Li2ScTaIr4 (R-3m)

Li2ScTaIr4 was modelled from Li2ScTaRh4 (R-3m; itself made from LiHfRh2 by substitution) by replacing Rh by Ir.

PBE: plane-wave DFT (VASP), gave the structure
MACE-MPA-0: machine-learned potential, relaxed for itself

Computing times, on virtual CPUs of a shared server
Method | k-points | One run
PBE (VASP) | 10×10×10 | 1.7 min on 4 CPUs
rSCAN (VASP) | 10×10×10 | 3.3 min on 12 CPUs
MACE-MPA-0 | n/a | under 1 s on 1 CPU
One run is the wall time to compute the 8-atom cell from scratch, at fixed geometry with those k-points, plus any analysis of its bands, orbitals and charges, which differs between methods.

The density of states is a broadened average over interpolated bands, and can be 20% or more from the value at the Fermi level itself.

Property | PBE | MACE-MPA-0
Formation energy (eV/atom) | −0.562 | −0.574
Volume per atom (Å³) | 14.77 | 14.72
Bulk modulus (GPa) | n/a | 179
Density of states at E_F (states/eV per atom) | 0.45 | n/a

It has no band gap in PBE.

At 0 K, MACE-MPA-0 finds no imaginary vibration in a supercell of 32 atoms.

The crystal is trigonal (R-3m). Its primitive cell in POSCAR format:
Li2ScTaIr4
1.0
-4.3779 0 0
2.189 3.7914 0
2.189 -1.2638 -7.1176
Li Sc Ir Ta
2 1 4 1
Direct
0.4976 0.7488 0.2464
0.5024 0.2512 0.7536
0 0 0
0.7542 0.3771 0.1313
0.2458 0.6229 0.8687
0.7452 0.8726 0.6178
0.2548 0.1274 0.3822
0 0.5 0.5